Relaxed structures: HfZr

Films of HfZr with (10-10) faces were cut to different thicknesses. Each has the bulk's composition, and bare surfaces. Indices refer to the conventional cell of the ordered crystal (R-3m). On the cubic axes of the simpler crystal in which Zr and Hf aren't told apart, (10-10) is of the type {211}. The in-plane lattice was held at the bulk's, and all atoms relaxed.

The (10-10) surface of HfZr (R-3m), 3.7 Å film, relaxed in PBE (Quantum ESPRESSO):
8
Lattice="3.1867 0 0 0 15.6153 0 0 0 15.7604" pbc="T T F"
Zr 1.593 1.474 6.302
Zr 1.593 4.554 6.781
Hf 1.593 7.705 7.25
Hf 1.593 10.739 7.827
Hf 0 15.286 7.933
Hf 0 2.705 8.51
Zr 0 5.856 8.98
Zr 0 8.936 9.458

The (10-10) surface of HfZr (R-3m), 4.6 Å film, relaxed in PBE (Quantum ESPRESSO):
10
Lattice="3.1867 0 0 0 15.6153 0 0 0 16.6806" pbc="T T F"
Zr 1.593 5.148 6.944
Hf 1.593 12.889 6.941
Zr 0 10.346 7.203
Hf 0 2.573 7.271
Zr 1.593 0 8.34
Hf 1.593 7.808 8.34
Hf 0 13.042 9.41
Zr 0 5.27 9.477
Hf 1.593 2.726 9.739
Zr 1.593 10.468 9.737

The (10-10) surface of HfZr (R-3m), 5.5 Å film, relaxed in PBE (Quantum ESPRESSO):
12
Lattice="3.1867 0 0 0 15.6153 0 0 0 17.6007" pbc="T T F"
Hf 1.593 12.962 6.729
Zr 1.593 5.212 6.801
Zr 0 10.526 7.523
Hf 0 2.762 7.561
Zr 1.593 15.574 8.257
Hf 1.593 7.764 8.385
Hf 0 13.057 9.216
Zr 0 5.247 9.343
Hf 1.593 2.443 10.04
Zr 1.593 10.294 10.077
Zr 0 15.609 10.799
Hf 0 7.859 10.872

The (10-10) surface of HfZr (R-3m), 6.4 Å film, relaxed in PBE (Quantum ESPRESSO):
14
Lattice="3.1867 0 0 0 15.6153 0 0 0 18.5209" pbc="T T F"
Zr 1.593 5.278 6.674
Hf 1.593 13.043 6.707
Hf 0 2.745 7.35
Zr 0 10.529 7.332
Hf 1.593 7.776 8.629
Zr 1.593 15.584 8.603
Zr 0 5.205 9.26
Hf 0 13.013 9.26
Hf 1.593 2.634 9.892
Zr 1.593 10.442 9.918
Hf 0 7.665 11.171
Zr 0 15.496 11.189
Zr 1.593 5.132 11.846
Hf 1.593 12.982 11.813
